Relaxed structures: MgPt5Ag2

One point defect at a time was put into MgPt5Ag2: Mg vacancy; O interstitial; B interstitial. The perfect cell has 32 atoms. Its lattice was held, and the atoms relaxed.

MgPt5Ag2 (C2/m), relaxed in r2SCAN:
{"group": "C2/m", "cell": {"a": 5.599, "b": 5.599, "c": 8.477, "beta": 109.29}, "sites": [["Ag", "4i", 0.2494, 0.5, 0.4988], ["Mg", "2a", 0, 0, 0], ["Pt", "2b", 0, 0.5, 0], ["Pt", "8j", 0.1307, 0.25, 0.7613]]}

MgPt5Ag2 (C2/m), relaxed in PBEsol:
{"group": "C2/m", "cell": {"a": 5.571, "b": 5.571, "c": 8.387, "beta": 109.4}, "sites": [["Ag", "4i", 0.2495, 0.5, 0.4991], ["Mg", "2a", 0, 0, 0], ["Pt", "2b", 0, 0.5, 0], ["Pt", "8j", 0.1299, 0.25, 0.7595]]}

A neutral Mg vacancy in MgPt5Ag2 (C2/m), 32-atom cell, relaxed in r2SCAN:
{"group": "C2/m", "cell": {"a": 11.199, "b": 11.199, "c": 8.477, "beta": 109.29}, "sites": [["Ag", "4i", 0.1253, 0, 0.5033], ["Ag", "4i", 0.1263, 0.5, 0.503], ["Ag", "8j", 0.125, 0.2494, 0.4998], ["Mg", "2b", 0, 0.5, 0], ["Mg", "4e", 0.25, 0.25, 0], ["Pt", "4g", 0, 0.2467, 0], ["Pt", "4i", 0.2467, 0, 0.9999], ["Pt", "8j", 0.0639, 0.1225, 0.7674], ["Pt", "8j", 0.0658, 0.3744, 0.7624], ["Pt", "8j", 0.1805, 0.1224, 0.2327], ["Pt", "8j", 0.1847, 0.3744, 0.2375]]}

A neutral Mg vacancy in MgPt5Ag2 (C2/m), 32-atom cell, relaxed in PBEsol:
{"group": "C2/m", "cell": {"a": 11.142, "b": 11.142, "c": 8.387, "beta": 109.4}, "sites": [["Ag", "4i", 0.1252, 0, 0.5029], ["Ag", "4i", 0.1261, 0.5, 0.5023], ["Ag", "8j", 0.125, 0.2494, 0.5001], ["Mg", "2b", 0, 0.5, 0], ["Mg", "4e", 0.25, 0.25, 0], ["Pt", "4g", 0, 0.2466, 0], ["Pt", "4i", 0.2466, 0, 0], ["Pt", "8j", 0.0634, 0.1224, 0.7657], ["Pt", "8j", 0.0656, 0.3743, 0.7607], ["Pt", "8j", 0.1809, 0.1223, 0.2345], ["Pt", "8j", 0.1851, 0.3743, 0.239]]}

A neutral O interstitial in MgPt5Ag2 (C2/m), 32-atom cell, relaxed in r2SCAN:
33
Lattice="-7.9188 0 0 0 7.9188 0 1.9797 1.9797 -8.0012" pbc="T T T"
Mg -5.935 1.984 -8
Pt -3.969 3.95 -7.994
Pt 0.01 3.95 -7.988
Pt -3.969 7.929 -7.988
Pt 0.01 7.929 -7.994
O -1.976 5.943 -6.281
Pt -3.993 1.983 -6.069
Pt 0.035 1.98 -6.075
Pt -1.985 3.808 -6.067
Pt -5.936 3.926 -6.069
Pt -4.111 5.934 -6.067
Pt 0.157 5.941 -6.073
Pt -5.939 7.954 -6.075
Pt -1.977 8.075 -6.073
Ag -5.943 1.975 -3.966
Ag -3.957 3.962 -3.978
Ag -0.005 3.964 -4.01
Ag -3.955 7.914 -4.01
Ag -0.005 7.914 -3.995
Ag -1.976 1.978 -3.944
Ag -5.941 5.942 -3.944
Ag -1.978 5.94 -3.848
Pt -3.965 1.947 -1.926
Pt 0.004 1.97 -1.902
Pt -1.946 3.946 -1.905
Pt -5.972 3.954 -1.926
Pt 0.011 5.946 -1.888
Pt -3.972 5.973 -1.905
Pt -5.949 7.922 -1.902
Pt -1.973 7.93 -1.888
Mg -3.966 3.953 -0.215
Mg -3.964 0.006 -0.028
Mg 0.006 3.955 -0.028

A neutral O interstitial in MgPt5Ag2 (C2/m), 32-atom cell, relaxed in PBEsol:
33
Lattice="-7.8789 0 0 0 7.8789 0 1.9697 1.9697 -7.9109" pbc="T T T"
Pt -3.948 3.931 -7.904
Pt 0.009 3.931 -7.897
Pt -3.948 7.888 -7.897
Pt 0.009 7.887 -7.902
O -1.968 5.911 -6.205
Pt -3.972 1.973 -5.989
Pt 0.033 1.97 -5.995
Pt -1.975 3.795 -5.984
Pt -5.906 3.907 -5.989
Pt -4.084 5.904 -5.984
Pt 0.148 5.911 -5.99
Pt -5.909 7.912 -5.995
Pt -1.968 8.027 -5.99
Ag -0.005 3.944 -3.961
Ag -3.935 7.874 -3.961
Ag -5.913 1.966 -3.926
Ag -1.966 1.968 -3.903
Ag -3.936 3.943 -3.931
Ag -5.911 5.913 -3.903
Ag -0.005 7.874 -3.946
Ag -1.967 5.911 -3.808
Pt -3.945 1.937 -1.918
Pt 0.004 1.96 -1.894
Pt -5.942 3.934 -1.918
Pt -1.936 3.927 -1.896
Pt -3.952 5.943 -1.896
Pt 0.011 5.917 -1.877
Pt -5.919 7.883 -1.894
Pt -1.962 7.89 -1.877
Mg -3.946 3.933 -0.22
Mg -7.875 0.004 0
Mg -3.944 0.006 -0.026
Mg 0.006 3.935 -0.026

A neutral B interstitial in MgPt5Ag2 (C2/m), 32-atom cell, relaxed in r2SCAN:
33
Lattice="-7.9188 0 0 0 7.9188 0 1.9797 1.9797 -8.0012" pbc="T T T"
Pt -3.96 1.955 -6.05
Pt 0.001 2.024 -6.09
Pt -6.023 4.019 -6.05
B -3.96 4.019 -6.102
Pt -1.896 4.022 -6.052
Pt -0.003 6.014 -6.093
Pt -3.957 6.083 -6.052
Pt -5.954 7.98 -6.09
Pt -1.965 7.976 -6.093
Ag -5.949 2.03 -3.978
Ag -1.969 2.027 -3.993
Ag -0.005 4.023 -3.979
Ag -5.952 6.01 -3.993
Ag -1.966 6.013 -3.979
Ag -3.956 7.974 -3.979
Ag -0.003 7.976 -4.018
Ag -3.953 4.026 -3.866
Pt -0.026 2.031 -1.952
Pt -5.948 7.953 -1.952
Pt -3.932 2.018 -1.935
Pt -5.961 4.047 -1.935
Pt -1.961 4.027 -1.9
Pt -3.951 6.018 -1.9
Pt -0.008 6.008 -1.916
Pt -1.971 7.971 -1.916
Pt -5.943 2.036 -0.142
Mg -3.956 0.057 0
Mg -0.004 0.056 -0.007
Pt -1.977 2.037 -0.027
Mg -3.957 4.022 -0.017
Mg -0.003 4.023 0
Pt -5.942 6.002 -0.027
Pt -1.977 6.002 -0.009

A neutral B interstitial in MgPt5Ag2 (C2/m), 32-atom cell, relaxed in PBEsol:
33
Lattice="-7.8789 0 0 0 7.8789 0 1.9697 1.9697 -7.9109" pbc="T T T"
Pt -3.94 1.94 -5.971
Pt 0.001 2.012 -6.008
Pt -5.999 3.998 -5.971
B -3.94 3.999 -6.017
Pt -1.881 4.001 -5.974
Pt -0.003 5.986 -6.012
Pt -3.937 6.058 -5.974
Pt -5.927 7.94 -6.008
Pt -1.953 7.936 -6.012
Ag -1.959 2.017 -3.952
Ag -5.921 5.98 -3.952
Ag -0.004 7.934 -3.967
Ag -5.919 2.02 -3.936
Ag -0.006 4.003 -3.93
Ag -1.957 5.981 -3.94
Ag -3.935 7.933 -3.93
Ag -3.932 4.006 -3.827
Pt -3.912 2.009 -1.926
Pt -0.026 2.021 -1.942
Pt -5.93 4.026 -1.926
Pt -1.952 4.008 -1.892
Pt -3.931 5.987 -1.892
Pt -0.009 5.978 -1.907
Pt -5.918 7.913 -1.942
Pt -1.961 7.93 -1.907
Pt -5.913 2.026 -0.141
Mg -3.937 0.058 0
Mg -0.002 0.058 -0.006
Pt -1.967 2.027 -0.028
Mg -3.938 4 -0.016
Mg -0.002 4.002 0
Pt -5.912 5.972 -0.028
Pt -1.966 5.972 -0.009
